Crystal record: BaCo4In2Ge4 (I-42m)

The starting structure is that of EuIn2Ir4Ge4 (I-42m), with Ir replaced by Co, and Eu replaced by Ba.

VASP relaxed the atoms and the lattice in PBE, with PBE PAW potentials (Co, Ge_d, In_d, Ba_sv_GW), a 520 eV cutoff, Gaussian smearing of 0.1 eV and 5×5×5 k-points along the computed cell's own vectors. The spins are collinear and spin–orbit coupling is left out, so no moment has an orbital part. An atom's moment is the part within a sphere round it, so the atoms' moments needn't add up to the cell's.

Computing times, on virtual CPUs of a shared Intel Xeon server
Method | k-points | Work | Runs | Total CPU time
PBE (VASP) | 5×5×5 | 1 cell of 11 atoms, relaxed | 5 | 5.4 h
A total includes any relaxation, mostly from another method's geometry, and further runs for band edges, spin states, other properties or references, whose cells and meshes can differ.

The PBE formation energy is against the pure elements, each relaxed by the same method, and has no fitted corrections. In a test on known compounds, such values lay typically 0.05 eV per atom from measured enthalpies, and over 0.18 in one case of ten. It doesn't show whether the crystal is stable against other compounds.

The crystal is tetragonal (I-42m). Its 11-atom cell in fractional coordinates:
a, b, c = 6.382, 6.382, 6.382 Å; α, β, γ = 115.6°, 115.6°, 97.81°
Co 0.5438 0.2534 0
Co 0.2534 0.5438 0
Co 0.7466 0.7466 0.2903
Co 0.4562 0.4562 0.7097
Ge 0.1186 0.1186 0.6206
Ge 0.4981 0.4981 0.3794
Ge 0.5019 0.8814 0
Ge 0.8814 0.5019 0
In 0.5 0 0.5
In 0 0.5 0.5
Ba 0 0 0

Spin moments in μB, in the same order of atoms:
PBE: 0.00 0.00 0.00 0.00 0.00 0.00 0.00 0.00 0.00 0.00 0.00

Net spin moment of the 11-atom cell: PBE gives 0.00 μB
Formation energy: PBE gives −0.256 eV/atom
Volume: PBE gives 17.65 Å³ per atom

In PBE the state given has no atom with a moment of 0.1 μB or more, and a gap at the computed k-points. Its spins started with sizes of 2.5 μB on Co. The crystal was first relaxed from a start with parallel spins, and two other patterns of signs were then tried at that geometry. Both ended with much the same moments as the first. An order that wasn't tried may lie lower. The relaxation kept the symmetry of the atoms and their starting spins. Any distortions of under 0.02 Å were then averaged out.